Monoclinic MnVAs2Br2 from first principles

The starting structure is that of VO2 (P4_2/mnm), with O replaced by equal parts of As and Br and half of the V replaced by Mn in one ordered arrangement.

VASP relaxed the cell in PBEsol, with PBE PAW potentials (V_sv, Mn_pv, As, Br), a 500 eV cutoff, Gaussian smearing of 0.1 eV. That geometry also served for r2SCAN (VASP) and LDA (Quantum ESPRESSO). A copy was also relaxed with the machine-learned potential SevenNet-0.

Computing times, on virtual CPUs of a shared server
Method | k-points | One run
PBEsol (VASP) | 6×10×6 | 2.8 min on 6 CPUs
r2SCAN (VASP) | 6×10×6 | 4.8 min on 12 CPUs
SevenNet-0 | n/a | under 1 s on 1 CPU
One run is the wall time to compute the 6-atom cell from scratch, at fixed geometry with those k-points, plus any analysis of its bands, orbitals and charges, which differs between methods.

The density of states is a broadened average over interpolated bands, and can be 20% or more from the value at the Fermi level itself. The orbitals' densities at the program's own Fermi level add up to more than the PBEsol density of states. Two such values in three are over 10% too low, and some by half. The formation energy's elemental references include the Br2 molecule and antiferromagnetic fcc Mn. The spins were started parallel, and another order may lie lower.

The crystal is monoclinic (Pm). Its primitive cell in fractional coordinates:
a, b, c = 6.08, 3.445, 5.763 Å; α, β, γ = 90°, 89.6°, 90°
V 0.5145 0.5 0.48
Mn 0.0153 0 0.0243
As 0.3398 0 0.2504
As 0.8363 0.5 0.2426
Br 0.6462 0 0.7776
Br 0.1479 0.5 0.7252

Property | Method and value
Formation energy (eV/atom) | PBEsol gives −0.314, SevenNet-0 gives −0.294
Spin moment per atom (μB) | PBEsol gives 0.66, r2SCAN gives 0.70, LDA gives 0.63
Volume per atom (Å³) | PBEsol gives 20.12, SevenNet-0 gives 20.49
Bulk modulus (GPa) | SevenNet-0 gives 38
Density of states at E_F (states/eV per atom) | PBEsol gives 0.42, r2SCAN gives 0.28, LDA gives 0.62

It has no band gap in PBEsol, and the states at the Fermi level are mainly Mn d and V d.

At 0 K, SevenNet-0 finds no imaginary vibration in a supercell of 12 atoms.